Computed properties of Ba2Ir2AlIn7 (P2/m)

Ba2Ir2AlIn7 was modelled from BaIrIn4 (Pmma) by replacing 12.5% of the In by Al in an ordered pattern.

The DFT code relaxed the cell in r2SCAN, with the DFT code's soft PAW datasets, plane waves to 500 eV, Gaussian smearing of 0.1 eV. A copy was also relaxed with the hybrid HSE06 and PBEsol.

Computing times, on virtual CPUs of a shared Intel Xeon server
Method | k-points | One run
r2SCAN | 4×7×4 | 3 min on 2 CPUs
PBEsol | 4×7×4 | 3.7 min on 1 CPU
HSE06 | 4×7×4 | 2.1 min on 8 CPUs
HISS | 4×7×4 | 2 min on 8 CPUs
One run is the wall time to compute the 12-atom cell from scratch, at fixed geometry with those k-points, plus any analysis of its bands, orbitals and charges, which differs between methods.

HSE06 tends to make a metal's bands too wide and its moments too large, so a GGA is often nearer to measurement. The density of states is a broadened average over interpolated bands, and can be 20% or more from the value at the Fermi level itself.

The crystal is monoclinic (P2/m). Its primitive cell in extended XYZ format, in Å:
12
Lattice="8.4763 0 0.0936 0 4.4497 0 0.0855 0 7.9538" pbc="T T T"
Al 0 0 0
In 4.238 0 0.047
In 2.037 2.225 0.513
In 6.524 2.225 7.534
In 0.598 2.225 5.675
In 7.964 2.225 2.373
In 3.683 2.225 5.698
In 4.879 2.225 2.35
Ba 2.143 0 3.192
Ba 6.419 0 4.855
Ir 2.085 0 6.638
Ir 6.477 0 1.409

Property | r2SCAN | HSE06 | PBEsol
Formation energy (eV/atom) | −0.531 | −0.528 | −0.439
Volume per atom (Å³) | 25.00 | 24.80 | 24.12
Bulk modulus (GPa) | n/a | n/a | 61
Density of states within 0.4 eV of E_F (states/eV per atom) | 0.32 | 0.27 | 0.34
Shear modulus (GPa) | n/a | n/a | 34
Debye temperature from elasticity (K) | n/a | n/a | 229

It has no band gap in r2SCAN, and the states at the Fermi level are mainly In p. It has none in HSE06 or HISS either.

At 0 K, PBEsol finds no imaginary vibration at the zone centre. Its r2SCAN energy of mixing from BaIrIn4 and BaIrAl4 in the Pmma structure is −34 meV/atom.